Hexagonal GdPt3B from first principles

The starting structure is that of NaPt3B (P6/mmm), with Na replaced by Gd.

Method
VASP relaxed the atoms and the lattice in PBE+U, with PBE PAW potentials (B, Gd, Pt), a 520 eV cutoff, Gaussian smearing of 0.1 eV, U = 6 eV on Gd f and 6×6×4 k-points along the computed cell's own vectors. The spins are collinear and spin–orbit coupling is left out, so no moment has an orbital part. An atom's moment is the part within a sphere round it, so the atoms' moments needn't add up to the cell's. In a test, a search of spin orders like the one below ended with antiparallel spins for three in four known antiferromagnets, and with parallel ones for seven in eight ferromagnets.

Computing times, on virtual CPUs of a shared Intel Xeon server
Method | k-points | Work | Runs | Total CPU time
PBE+U (VASP) | 6×6×4 | 1 cell of 10 atoms, relaxed | 7 | 8.3 h
A total includes any relaxation, mostly from another method's geometry, and further runs for band edges, spin states, other properties or references, whose cells and meshes can differ.

The PBE+U formation energy is against the pure elements, each relaxed by the same method, and has no fitted corrections. In a test on known compounds, such values lay typically 0.05 eV per atom from measured enthalpies, and over 0.18 in one case of ten. It doesn't show whether the crystal is stable against other compounds.

Results
Property | Method and value
Net spin moment of the 10-atom cell | PBE+U gives 14.44 μB
Formation energy | PBE+U gives −0.739 eV/atom
Volume | PBE+U gives 16.27 Å³ per atom

In PBE+U the state given has parallel spins, and no gap or one of under 0.1 eV. Its spins started with sizes of 7 μB on Gd. The crystal was first relaxed from a start with parallel spins, and two other patterns of signs were then tried at that geometry. The first state is the one given. The nearest other had antiparallel spins that cancel, and lay within 1 meV per atom of Gd of it, above or below. So small a difference leaves the true order open. The relaxation kept the symmetry of the atoms and their starting spins. Any distortions of under 0.02 Å were then averaged out.

Structure
The crystal is hexagonal, P6/mmm (No. 191), with a = 5.463 Å, c = 6.294 Å. These and the sites are of the conventional cell, and the computed one has 10 atoms.

Element | Site | Position | Spin moment in PBE+U (μB)
B | 2d | 1/3, 2/3, 1/2 | −0.01
Gd | 1b | 0, 0, 1/2 | 6.96
Gd | 1a | 0, 0, 0 | 6.95
Pt | 6i | 0, 1/2, 0.2498 | −0.02